Trigonal MnFe2 from first principles

The starting structure is that of Fe (Im-3m), with 1/3 of the Fe replaced by Mn in one ordered arrangement.

Structure relaxed by PBEsol in the program VASP. Relaxed separately: the machine-learned potential PET-OMat-S.

Computing times, on virtual CPUs of a shared server
Method | k-points | One run
PBEsol (VASP) | 12×12×16 | 99 s on 4 CPUs
PET-OMat-S | n/a | under 1 s on 1 CPU
One run is the wall time to compute the 3-atom cell from scratch, at fixed geometry with those k-points, plus any analysis of its bands, orbitals and charges, which differs between methods.

The density of states is a broadened average over interpolated bands, and can be 20% or more from the value at the Fermi level itself. The formation energy's elemental references include antiferromagnetic fcc Mn. The Fermi velocity is from interpolated bands, which at times puts it 10 to 20% too low. The spins were started parallel, and another order may lie lower.

Property | Method and value
Formation energy (eV/atom) | PBEsol gives 0.062, PET-OMat-S gives 0.063
Spin moment per atom (μB) | PBEsol gives 1.62
Volume per atom (Å³) | PBEsol gives 10.68, PET-OMat-S gives 11.16
Bulk modulus (GPa) | PET-OMat-S gives 188
Density of states at E_F (states/eV per atom) | PBEsol gives 1.28
Mean Fermi velocity (10⁵ m/s) | PBEsol gives 2.8

It has no band gap in PBEsol, and the states at the Fermi level are mainly Mn d and Fe d.

At 0 K, PET-OMat-S finds no imaginary vibration in a supercell of 48 atoms. In PBEsol it is unstable against its elements.

The crystal is trigonal (P-3m1). Its primitive cell in extended XYZ format, in Å:
3
Lattice="3.9416 0 0 -1.9708 3.4135 0 0 0 2.3821" pbc="T T T"
Mn 0 0 1.191
Fe 0 2.276 1.994
Fe 1.971 1.138 0.388